Computed properties of RbHfBr3 (P63/mmc)

RbHfBr3 was built from RbTiBr3 (P63/mmc) by replacing Ti by Hf.

We optimised the atoms and lattice with plane-wave PBEsol in ABINIT, keeping the symmetry. We then ran r2SCAN+SOC (VASP) on the result. For comparison we relaxed it with the machine-learned potential SevenNet-0.

Computing times, on virtual CPUs of a shared AMD EPYC server
Method | k-points | One run
PBEsol (ABINIT) | 5×5×5 | 2.3 min on 6 CPUs
r2SCAN+SOC (VASP) | 5×5×5 | not given
MN15-L (VASP) | 5×5×5 | not given
r2SCAN (GPAW) | 5×5×5 | not given
M06-SX (VASP) | 3×3×3 | not given
SevenNet-0 | n/a | under 1 s on 1 CPU
One run is the wall time to compute the 10-atom cell from scratch, at fixed geometry with those k-points, plus any analysis of its bands, orbitals and charges, which differs between methods.

The formation energy's elemental references include the Br2 molecule. The density of states is a broadened average over interpolated bands, and can be 20% or more from the value at the Fermi level itself.

The crystal is hexagonal (P63/mmc). Its primitive cell in extended XYZ format, in Å:
10
Lattice="0 -6.8031 3.9278 0 6.8031 3.9278 -5.6426 0 0" pbc="T T T"
Hf -2.821 0 0
Hf 0 0 0
Br -4.232 -1.176 5.819
Br -1.411 1.176 2.037
Br -1.411 4.451 3.928
Br -4.232 -4.451 3.928
Br -4.232 -1.176 2.037
Br -1.411 1.176 5.819
Rb -4.232 2.268 3.928
Rb -1.411 -2.268 3.928

At 0 K, local-orbital LDA in the program SIESTA finds it unstable, with imaginary vibration at the zone centre (down to 35i cm⁻¹).

Property | Method and value
Formation energy (eV/atom) | PBEsol gives −1.396, SevenNet-0 gives −1.376
Volume per atom (Å³) | PBEsol gives 30.16, SevenNet-0 gives 32.58
Bulk modulus (GPa) | SevenNet-0 gives 15
Density of states at E_F (states/eV per atom) | PBEsol gives 0.51, r2SCAN+SOC gives 0.43
Highest phonon at Γ (cm⁻¹) | SevenNet-0 gives 154

It has no band gap in PBEsol, and the states at the Fermi level are mainly Hf d. Local-orbital LDA in the program SIESTA disagrees on the highest TO phonon at Γ, giving 200 cm⁻¹. The hybrid HSE06 in the program VASP has no result, as it failed a test of convergence.